Relaxed structures: La3IrPt

In La3IrPt, one Pt atom in 6 was replaced by Fe or Cu. All runs used one cell of 30 atoms, in which the atoms and the lattice relaxed.

La3IrPt (C2/m), relaxed in PBEsol:
{"group": "C2/m", "cell": {"a": 14.767, "b": 4.305, "c": 9.733, "beta": 105.68}, "sites": [["Ir", "4i", 0.1647, 0, 0.8154], ["La", "4i", 0.0309, 0, 0.3038], ["La", "4i", 0.1431, 0.5, 0.0023], ["La", "4i", 0.1917, 0.5, 0.6316], ["Pt", "4i", 0.1643, 0.5, 0.3154]]}

La3IrPt (C2/m), relaxed in HSE06:
{"group": "C2/m", "cell": {"a": 15.046, "b": 4.348, "c": 9.881, "beta": 105.91}, "sites": [["Ir", "4i", 0.1642, 0, 0.8146], ["La", "4i", 0.0312, 0, 0.3028], ["La", "4i", 0.1451, 0.5, 0.0019], ["La", "4i", 0.1923, 0.5, 0.633], ["Pt", "4i", 0.1642, 0.5, 0.3154]]}

Fe substituting for Pt in La3IrPt (C2/m), 1 in 6, relaxed in r2SCAN:
30
Lattice="2.7889 0 -9.4257 7.5872 -6.4594 -0.0402 -7.5872 -6.4594 0.0402" pbc="T T T"
La 4.986 -6.459 -9.407
Ir -0.192 -8.614 -7.686
Ir 7.381 -6.459 -7.692
Ir -0.192 -4.305 -7.686
La -5.187 -6.459 -6.55
Pt 4.325 -10.755 -6.464
La 2.378 -8.602 -6.525
La 2.378 -4.316 -6.525
Pt 4.325 -2.164 -6.464
Pt 4.345 -6.459 -6.448
La 6.388 -8.632 -6.009
La -1.209 -6.459 -5.995
La 6.388 -4.287 -6.009
La -3.553 -8.564 -3.383
La 3.995 -6.459 -3.419
La -3.553 -4.355 -3.383
Pt -1.544 -10.756 -2.968
Pt -1.544 -2.163 -2.968
La 0.261 -8.335 -2.851
Fe -1.196 -6.459 -2.913
La 7.981 -6.459 -2.935
La 0.261 -4.584 -2.851
Ir 2.965 -8.605 -1.767
Ir 2.965 -4.313 -1.767
Ir -4.625 -6.459 -1.71
La -2.177 -6.459 -0.068
La -2.208 -10.771 -0.029
La 2.162 -10.73 -0.015
La 2.162 -2.189 -0.015
La -2.208 -2.148 -0.029

Fe substituting for Pt in La3IrPt (C2/m), 1 in 6, relaxed in PBEsol:
30
Lattice="2.6601 0 -9.3186 7.3807 -6.412 0.0028 -7.3807 -6.412 -0.0028" pbc="T T T"
La 4.738 -10.656 -9.315
La 4.766 -6.412 -9.289
La 4.738 -2.168 -9.315
Ir -0.257 -8.545 -7.617
Ir 7.115 -6.412 -7.59
Ir -0.257 -4.279 -7.617
La 2.289 -8.536 -6.46
La -5.074 -6.412 -6.517
La 2.289 -4.288 -6.46
Pt 4.222 -10.68 -6.378
Pt 4.249 -6.412 -6.365
Pt 4.222 -2.144 -6.378
La 6.228 -8.571 -5.884
La -1.166 -6.412 -5.882
La 6.228 -4.253 -5.884
La -3.508 -8.497 -3.4
La 3.827 -6.412 -3.404
La -3.508 -4.327 -3.4
Pt -1.562 -10.676 -2.947
Fe -1.289 -6.412 -2.891
La 7.737 -6.412 -2.854
Pt -1.562 -2.148 -2.947
La 0.238 -8.302 -2.813
La 0.238 -4.522 -2.813
Ir 2.891 -8.545 -1.733
Ir -4.481 -6.412 -1.71
Ir 2.891 -4.279 -1.733
La -2.088 -6.412 -0.099
La -2.125 -10.686 -0.043
La -2.125 -2.138 -0.043

Fe substituting for Pt in La3IrPt (C2/m), 1 in 6, relaxed in HSE06:
30
Lattice="2.7405 0 -9.4696 7.5442 -6.456 -0.0141 -7.5442 -6.456 0.0141" pbc="T T T"
La 4.936 -6.456 -9.429
Ir -0.231 -8.608 -7.737
Ir 7.303 -6.456 -7.707
Ir -0.231 -4.304 -7.737
La 2.363 -8.601 -6.573
La -5.171 -6.456 -6.594
La 2.363 -4.311 -6.573
Pt 4.321 -10.754 -6.49
Pt 4.348 -6.456 -6.464
Pt 4.321 -2.158 -6.49
La 6.364 -8.636 -6.002
La -1.187 -6.456 -6.026
La 6.364 -4.276 -6.002
La -3.581 -8.565 -3.431
La 3.922 -6.456 -3.441
La -3.581 -4.347 -3.431
Pt -1.591 -10.749 -2.985
Fe -1.252 -6.456 -2.959
Pt -1.591 -2.163 -2.985
La 0.231 -8.317 -2.852
La 7.907 -6.456 -2.92
La 0.231 -4.596 -2.852
Ir 2.947 -8.595 -1.761
Ir 2.947 -4.317 -1.761
Ir -4.579 -6.456 -1.736
La -2.154 -6.456 -0.076
La -2.2 -10.767 -0.034
La 2.155 -10.733 -0.013
La 2.155 -2.179 -0.013
La -2.2 -2.145 -0.034

Cu substituting for Pt in La3IrPt (C2/m), 1 in 6, relaxed in r2SCAN:
30
Lattice="2.7259 0 -9.5143 7.5133 -6.5168 -0.0111 -7.5133 -6.5168 0.0111" pbc="T T T"
La 4.879 -6.517 -9.496
La 0.588 -6.517 -9.449
Ir 7.291 -6.517 -7.778
Ir -0.246 -8.691 -7.734
Ir -0.246 -4.343 -7.734
La -5.114 -6.517 -6.65
La 2.379 -8.686 -6.626
La 2.379 -4.348 -6.626
Pt 4.343 -10.854 -6.528
Pt 4.327 -6.517 -6.512
Pt 4.343 -2.179 -6.528
La 6.368 -8.673 -6.028
La -1.171 -6.517 -6.038
La 6.368 -4.361 -6.028
La -3.689 -8.766 -3.515
La 3.916 -6.517 -3.49
La -3.689 -4.268 -3.515
Pt -1.569 -10.853 -2.992
Pt -1.569 -2.181 -2.992
La 0.334 -8.667 -2.875
Cu -1.814 -6.517 -2.89
La 7.901 -6.517 -2.888
La 0.334 -4.367 -2.875
Ir 2.935 -8.679 -1.767
Ir -4.422 -6.517 -1.819
Ir 2.935 -4.355 -1.767
La -2.162 -10.859 -0.016
La 2.196 -10.875 -0.015
La -2.162 -2.175 -0.016
La 2.196 -2.159 -0.015

Cu substituting for Pt in La3IrPt (C2/m), 1 in 6, relaxed in PBEsol:
30
Lattice="2.6228 0 -9.4009 7.3334 -6.4554 0.019 -7.3334 -6.4554 -0.019" pbc="T T T"
La 0.558 -6.455 -9.363
La 4.702 -6.455 -9.375
Ir -0.282 -8.606 -7.661
Ir 7.066 -6.455 -7.667
Ir -0.282 -4.305 -7.661
La -5.013 -6.455 -6.598
Pt -3.08 -8.613 -6.455
La 2.306 -8.602 -6.543
Pt -3.08 -4.298 -6.455
La 2.306 -4.309 -6.543
Pt 4.246 -6.455 -6.426
La 6.231 -8.594 -5.903
La -1.125 -6.455 -5.943
La 6.231 -4.317 -5.903
La -3.649 -8.668 -3.521
La 3.768 -6.455 -3.469
La -3.649 -4.243 -3.521
Pt -1.596 -10.745 -2.965
Pt -1.596 -2.166 -2.965
La 0.313 -8.585 -2.851
Cu -1.798 -6.455 -2.888
La 0.313 -4.326 -2.851
La 7.678 -6.455 -2.817
Ir -4.335 -6.455 -1.8
Ir 2.88 -8.6 -1.731
Ir 2.88 -4.311 -1.731
La -2.084 -10.755 -0.024
La 2.113 -10.771 0.001
La -2.084 -2.156 -0.024
La 2.113 -2.14 0.001

Cu substituting for Pt in La3IrPt (C2/m), 1 in 6, relaxed in HSE06:
30
Lattice="2.6942 0 -9.5382 7.493 -6.5245 0.0081 -7.493 -6.5245 -0.0081" pbc="T T T"
La 0.551 -6.524 -9.471
La 4.851 -6.524 -9.526
Ir -0.275 -8.699 -7.758
Ir 7.239 -6.524 -7.781
Ir -0.275 -4.35 -7.758
La 2.373 -8.697 -6.652
La -5.114 -6.524 -6.685
La 2.373 -4.352 -6.652
Pt 4.345 -10.869 -6.534
Pt 4.336 -6.524 -6.53
Pt 4.345 -2.18 -6.534
La -1.158 -6.524 -6.064
La 6.356 -8.685 -6.017
La 6.356 -4.364 -6.017
La -3.721 -8.772 -3.546
La 3.873 -6.524 -3.511
La -3.721 -4.277 -3.546
Pt -1.615 -10.862 -3.003
Pt -1.615 -2.187 -3.003
La 0.339 -8.704 -2.885
Cu -1.83 -6.524 -2.9
La 7.845 -6.524 -2.868
La 0.339 -4.345 -2.885
Ir 2.945 -8.693 -1.767
Ir -4.435 -6.524 -1.828
Ir 2.945 -4.356 -1.767
La -2.159 -10.867 -0.014
La 2.192 -10.887 -0.008
La -2.159 -2.182 -0.014
La 2.192 -2.162 -0.008
